Relaxed structures: Rb4SSe

Films of Rb4SSe with (11-20) faces were cut to different thicknesses. Each has the bulk's composition, and bare surfaces. Indices refer to the conventional cell of the ordered crystal (R-3m). On the cubic axes of the simpler crystal in which S and Se aren't told apart, (11-20) is of the type {110}. The in-plane lattice was held at the bulk's, and all atoms relaxed.

Rb4SSe (R-3m), relaxed in HSE06:
{"group": "R-3m", "cell": {"a": 5.604, "c": 27.446}, "sites": [["Rb", "6c", 0, 0, 0.1273], ["Rb", "6c", 0, 0, 0.3774], ["S", "3b", 0, 0, 0.5], ["Se", "3a", 0, 0, 0]]}

The (11-20) surface of Rb4SSe (R-3m), 5.5 Å film, relaxed in HSE06:
12
Lattice="9.7037 -0.0006 0 -3.2356 9.151 0 0 0 15.762" pbc="T T F"
Rb 4.914 3.256 6.388
Rb 1.554 5.894 6.388
Rb 7.888 1.16 6.504
Rb -1.419 7.99 6.504
Se -1.618 4.575 6.708
S 4.852 0 6.967
S 3.234 4.575 8.795
Se 0 0 9.054
Rb 0.198 3.415 9.258
Rb 6.27 5.735 9.258
Rb 3.172 1.319 9.374
Rb 3.296 7.832 9.374

The (11-20) surface of Rb4SSe (R-3m), 5.5 Å film, relaxed in PBEsol:
12
Lattice="9.5678 0.0003 0 -3.1894 9.0204 0 0 0 15.762" pbc="T T F"
Rb 4.843 3.211 6.396
Rb 1.535 5.809 6.396
Rb 7.782 1.14 6.512
Rb -1.403 7.88 6.512
Se -1.595 4.51 6.721
S 4.784 0 6.98
S 3.189 4.51 8.782
Se 0 0 9.041
Rb 0.191 3.37 9.25
Rb 6.187 5.65 9.25
Rb 3.13 1.299 9.366
Rb 3.248 7.721 9.366

The (11-20) surface of Rb4SSe (R-3m), 5.5 Å film, relaxed in r2SCAN:
12
Lattice="9.6879 0.0004 0 -3.2294 9.1332 0 0 0 15.762" pbc="T T F"
Rb 4.907 3.254 6.381
Rb 1.551 5.88 6.381
Rb 7.879 1.158 6.488
Rb -1.42 7.975 6.488
Se -1.615 4.567 6.709
S 4.844 0 6.959
S 3.229 4.567 8.803
Se 0 0 9.053
Rb 0.194 3.409 9.274
Rb 6.264 5.725 9.274
Rb 3.166 1.314 9.381
Rb 3.292 7.82 9.381

The (11-20) surface of Rb4SSe (R-3m), 8.3 Å film, relaxed in HSE06:
18
Lattice="9.7037 -0.0006 0 -3.2356 9.151 0 0 0 18.524" pbc="T T F"
Rb 7.915 1.162 6.439
Rb -1.447 7.988 6.439
Rb 4.899 3.299 6.524
Se -1.618 4.575 6.524
Rb 1.569 5.851 6.524
S 4.852 0 6.668
Se 0 0 9.262
Rb 3.247 1.176 9.262
Rb 0.06 3.437 9.262
S 3.234 4.575 9.262
Rb 6.408 5.713 9.262
Rb 3.221 7.974 9.262
S 4.852 0 11.856
Rb 4.899 3.299 12
Se -1.618 4.575 12
Rb 1.569 5.851 12
Rb 7.915 1.162 12.085
Rb -1.447 7.988 12.085

The (11-20) surface of Rb4SSe (R-3m), 8.3 Å film, relaxed in PBEsol:
18
Lattice="9.5678 0.0003 0 -3.1894 9.0204 0 0 0 18.524" pbc="T T F"
Rb 7.811 1.142 6.478
Rb -1.433 7.878 6.478
Rb 4.826 3.256 6.56
Se -1.595 4.51 6.56
Rb 1.552 5.764 6.56
S 4.784 0 6.702
Se 0 0 9.262
Rb 3.2 1.163 9.262
Rb 0.06 3.389 9.262
S 3.189 4.51 9.262
Rb 6.318 5.631 9.262
Rb 3.178 7.858 9.262
S 4.784 0 11.822
Rb 7.811 1.142 12.046
Rb 4.826 3.256 11.964
Se -1.595 4.51 11.964
Rb 1.552 5.764 11.964
Rb -1.433 7.878 12.046

The (11-20) surface of Rb4SSe (R-3m), 8.3 Å film, relaxed in r2SCAN:
18
Lattice="9.6879 0.0004 0 -3.2294 9.1332 0 0 0 18.524" pbc="T T F"
Rb 7.908 1.158 6.44
Rb -1.45 7.976 6.44
Rb 4.888 3.297 6.528
Se -1.615 4.567 6.529
Rb 1.57 5.837 6.528
S 4.844 0 6.669
Se 0 0 9.262
Rb 3.239 1.179 9.262
Rb 0.063 3.431 9.262
S 3.229 4.567 9.262
Rb 6.396 5.703 9.262
Rb 3.219 7.955 9.262
S 4.844 0 11.855
Rb 4.888 3.297 11.996
Se -1.615 4.567 11.995
Rb 1.57 5.837 11.996
Rb 7.908 1.158 12.084
Rb -1.45 7.976 12.084

The (11-20) surface of Rb4SSe (R-3m), 11.0 Å film, relaxed in HSE06:
24
Lattice="9.7037 -0.0006 0 -3.2356 9.151 0 0 0 21.286" pbc="T T F"
Rb 7.902 1.156 6.402
Rb -1.434 7.995 6.402
Rb 4.889 3.289 6.492
Rb 1.579 5.862 6.492
Se -1.618 4.575 6.556
S 4.852 0 6.773
Se 0 0 9.1
S 3.234 4.575 9.098
Rb 0.058 3.437 9.263
Rb 6.41 5.713 9.263
Rb 3.257 1.168 9.351
Rb 3.212 7.982 9.351
Rb 4.829 3.407 11.935
Rb 1.639 5.743 11.935
Rb 8.028 1.137 12.023
Rb -1.559 8.013 12.023
S 4.852 0 12.188
Se -1.618 4.575 12.186
S 3.234 4.575 14.513
Se 0 0 14.73
Rb 3.197 1.286 14.794
Rb 3.271 7.864 14.794
Rb 0.183 3.419 14.884
Rb 6.285 5.731 14.884

The (11-20) surface of Rb4SSe (R-3m), 11.0 Å film, relaxed in PBEsol:
24
Lattice="9.5678 0.0003 0 -3.1894 9.0204 0 0 0 21.286" pbc="T T F"
Rb 7.797 1.137 6.455
Rb 4.818 3.246 6.547
Rb 1.56 5.775 6.547
Rb -1.419 7.884 6.455
Se -1.595 4.51 6.614
S 4.784 0 6.826
Se 0 0 9.121
S 3.189 4.51 9.122
Rb 0.058 3.39 9.29
Rb 6.32 5.631 9.29
Rb 3.21 1.154 9.375
Rb 3.168 7.867 9.375
Rb 4.763 3.357 11.911
Rb 1.616 5.664 11.911
Rb 7.915 1.12 11.996
Rb -1.537 7.9 11.996
S 4.784 0 12.164
Se -1.595 4.51 12.165
S 3.189 4.51 14.46
Se 0 0 14.672
Rb 3.155 1.265 14.739
Rb 3.223 7.756 14.739
Rb 0.176 3.373 14.831
Rb 6.202 5.647 14.831

The (11-20) surface of Rb4SSe (R-3m), 11.0 Å film, relaxed in r2SCAN:
24
Lattice="9.6879 0.0004 0 -3.2294 9.1332 0 0 0 21.286" pbc="T T F"
Rb 7.894 1.153 6.401
Rb -1.436 7.98 6.401
Rb 4.881 3.287 6.495
Rb 1.578 5.847 6.495
Se -1.615 4.567 6.569
S 4.844 0 6.78
Se 0 0 9.103
S 3.229 4.567 9.105
Rb 0.061 3.433 9.28
Rb 6.398 5.701 9.28
Rb 3.25 1.171 9.363
Rb 3.208 7.963 9.363
Rb 4.823 3.396 11.923
Rb 1.636 5.737 11.923
Rb 8.012 1.134 12.006
Rb -1.554 8 12.006
S 4.844 0 12.181
Se -1.615 4.567 12.183
S 3.229 4.567 14.506
Se 0 0 14.717
Rb 3.193 1.28 14.791
Rb 3.266 7.853 14.791
Rb 0.179 3.414 14.885
Rb 6.28 5.72 14.885
